Relaxed structures: Ag4SiGeS6

Hydrostatic pressure was applied to Ag4SiGeS6. The atoms and the lattice relaxed at each pressure.

Ag4SiGeS6 (Cm), relaxed in r2SCAN (VASP):
{"group": "Cm", "cell": {"a": 7.034, "b": 11.671, "c": 6.365, "beta": 91.02}, "sites": [["Ag", "4b", 0.1419, 0.1531, 0.4962], ["Ag", "4b", 0.3621, 0.3501, 0.0052], ["Ge", "2a", 0.344, 0, 0.9694], ["S", "2a", 0.1396, 0.5, 0.8233], ["S", "2a", 0.3674, 0, 0.3395], ["S", "4b", 0.1989, 0.1589, 0.89], ["S", "4b", 0.2938, 0.3485, 0.3932], ["Si", "2a", 0.1555, 0.5, 0.473]]}

Ag4SiGeS6 (Cm), relaxed in PBEsol (GPAW):
{"group": "Cm", "cell": {"a": 6.884, "b": 11.546, "c": 6.373, "beta": 90.74}, "sites": [["Ag", "4b", 0.1541, 0.1539, 0.5016], ["Ag", "4b", 0.3484, 0.3495, 0.0055], ["Ge", "2a", 0.3391, 0, 0.9689], ["S", "2a", 0.1433, 0.5, 0.8218], ["S", "2a", 0.3647, 0, 0.3399], ["S", "4b", 0.1885, 0.1616, 0.8888], ["S", "4b", 0.3048, 0.3459, 0.3907], ["Si", "2a", 0.1614, 0.5, 0.4705]]}

Ag4SiGeS6 (Cm), at 2 GPa, relaxed in r2SCAN (VASP):
{"group": "Cm", "cell": {"a": 7.062, "b": 11.384, "c": 6.256, "beta": 92.48}, "sites": [["Ag", "4b", 0.125, 0.1463, 0.4867], ["Ag", "4b", 0.3864, 0.3531, 0.0163], ["Ge", "2a", 0.3489, 0, 0.9681], ["S", "2a", 0.1423, 0.5, 0.8306], ["S", "2a", 0.3625, 0, 0.3406], ["S", "4b", 0.2068, 0.1629, 0.883], ["S", "4b", 0.2806, 0.3449, 0.3924], ["Si", "2a", 0.149, 0.5, 0.4781]]}

Ag4SiGeS6 (Cm), at 2 GPa, relaxed in PBEsol (GPAW):
{"group": "Cm", "cell": {"a": 6.865, "b": 11.31, "c": 6.325, "beta": 90.94}, "sites": [["Ag", "4b", 0.1497, 0.1494, 0.5024], ["Ag", "4b", 0.3542, 0.3543, 0.0085], ["Ge", "2a", 0.3387, 0, 0.967], ["S", "2a", 0.1409, 0.5, 0.8201], ["S", "2a", 0.3659, 0, 0.3371], ["S", "4b", 0.1893, 0.1647, 0.8884], ["S", "4b", 0.3036, 0.3431, 0.3911], ["Si", "2a", 0.1611, 0.5, 0.4695]]}

Ag4SiGeS6 (Cm), at 4 GPa, relaxed in r2SCAN (VASP):
{"group": "Cm", "cell": {"a": 7.097, "b": 11.132, "c": 6.145, "beta": 93.35}, "sites": [["Ag", "4b", 0.1099, 0.1413, 0.4802], ["Ag", "4b", 0.4051, 0.3547, 0.0241], ["Ge", "2a", 0.3535, 0, 0.9685], ["S", "2a", 0.1454, 0.5, 0.8381], ["S", "2a", 0.3595, 0, 0.3439], ["S", "4b", 0.2135, 0.1661, 0.8775], ["S", "4b", 0.27, 0.3419, 0.389], ["Si", "2a", 0.1446, 0.5, 0.4822]]}

Ag4SiGeS6 (Cm), at 4 GPa, relaxed in PBEsol (GPAW):
{"group": "Cm", "cell": {"a": 6.96, "b": 11.05, "c": 6.15, "beta": 94.25}, "sites": [["Ag", "4b", 0.1188, 0.1416, 0.4819], ["Ag", "4b", 0.399, 0.3548, 0.0263], ["Ge", "2a", 0.3499, 0, 0.9657], ["S", "2a", 0.1494, 0.5, 0.8384], ["S", "2a", 0.3552, 0, 0.3422], ["S", "4b", 0.2058, 0.1695, 0.8766], ["S", "4b", 0.2749, 0.3395, 0.3884], ["Si", "2a", 0.1483, 0.5, 0.4815]]}

Ag4SiGeS6 (Cm), at 6 GPa, relaxed in r2SCAN (VASP):
{"group": "Cm", "cell": {"a": 7.105, "b": 10.936, "c": 6.049, "beta": 92.82}, "sites": [["Ag", "4b", 0.0935, 0.1399, 0.4851], ["Ag", "4b", 0.4181, 0.3567, 0.0221], ["Ge", "2a", 0.3603, 0, 0.9739], ["S", "2a", 0.1514, 0.5, 0.8425], ["S", "2a", 0.355, 0, 0.3511], ["S", "4b", 0.2243, 0.1683, 0.8742], ["S", "4b", 0.2607, 0.3395, 0.3803], ["Si", "2a", 0.1401, 0.5, 0.4833]]}

Ag4SiGeS6 (Cm), at 6 GPa, relaxed in PBEsol (GPAW):
{"group": "Cm", "cell": {"a": 6.975, "b": 10.855, "c": 6.061, "beta": 94.34}, "sites": [["Ag", "4b", 0.1038, 0.1392, 0.482], ["Ag", "4b", 0.4132, 0.3564, 0.0278], ["Ge", "2a", 0.3561, 0, 0.9698], ["S", "2a", 0.1543, 0.5, 0.8439], ["S", "2a", 0.3517, 0, 0.348], ["S", "4b", 0.2148, 0.1719, 0.8735], ["S", "4b", 0.2649, 0.3372, 0.381], ["Si", "2a", 0.1444, 0.5, 0.4839]]}

Ag4SiGeS6 (Cm), at 8 GPa, relaxed in r2SCAN (VASP):
{"group": "Cm", "cell": {"a": 7.102, "b": 10.766, "c": 5.939, "beta": 91.62}, "sites": [["Ag", "4b", 0.0723, 0.1405, 0.4979], ["Ag", "4b", 0.4328, 0.3585, 0.0175], ["Ge", "2a", 0.369, 0, 0.9815], ["S", "2a", 0.1599, 0.5, 0.8456], ["S", "2a", 0.3482, 0, 0.3607], ["S", "4b", 0.2397, 0.1698, 0.8681], ["S", "4b", 0.2496, 0.3371, 0.368], ["Si", "2a", 0.1342, 0.5, 0.4833]]}
